Orthorhombic K2TiCl4Br2 from first principles

This crystal was modelled from Cs2TiCl4Br2 (Imm2; itself made from Cs2TiCl6 by substitution) by replacing Cs by K.

PBEsol: plane-wave DFT (Quantum ESPRESSO), gave the structure
PET-OMAD-S: machine-learned potential, relaxed for itself
r2SCAN: meta-GGA DFT (VASP), at the PBEsol geometry

Computing times, on virtual CPUs of a shared server
Method | k-points | One run
PBEsol (Quantum ESPRESSO) | 5×5×5 | 2.5 min on 8 CPUs
r2SCAN (VASP) | 5×5×5 | not given
PET-OMAD-S | n/a | under 1 s on 1 CPU
One run is the wall time to compute the 9-atom cell from scratch, at fixed geometry with those k-points, plus any analysis of its bands, orbitals and charges, which differs between methods.

A machine-learned potential finds that this structure, once disturbed, distorts and gains at least 6 meV per atom. The formation energy's elemental references include the Br2 molecule.

Method | Band gap (eV) | Formation energy (eV/atom) | Volume per atom (Å³) | Highest TO phonon at Γ (cm⁻¹)
PBEsol | 1.46 | −1.778 | 27.10 | n/a
PET-OMAD-S | n/a | −1.757 | 27.32 | 338
r2SCAN | 1.78 | n/a | n/a | n/a

In PBEsol the gap is nearly direct; the valence edge is mainly Br p; the conduction edge is mainly Ti d.

At 0 K, local-orbital PBEsol in the program SIESTA finds it unstable, with imaginary vibration at the zone centre (down to 28i cm⁻¹).

data_K2TiCl4Br2
_symmetry_space_group_name_H-M 'Imm2'
_symmetry_Int_Tables_number 44
_cell_length_a 7.098
_cell_length_b 9.752
_cell_length_c 7.048
_cell_angle_alpha 90
_cell_angle_beta 90
_cell_angle_gamma 90
loop_
_atom_site_label
_atom_site_fract_x
_atom_site_fract_y
_atom_site_fract_z
Cl1 0.2356 0 0.2386
Cl2 0 0.2376 0.0011
Ti1 0 0 0.0097
Br1 0.247 0 0.7528
K1 0 0.2507 0.5027

Ti has 2 Br at 2.52 and 4 Cl at 2.32 Å.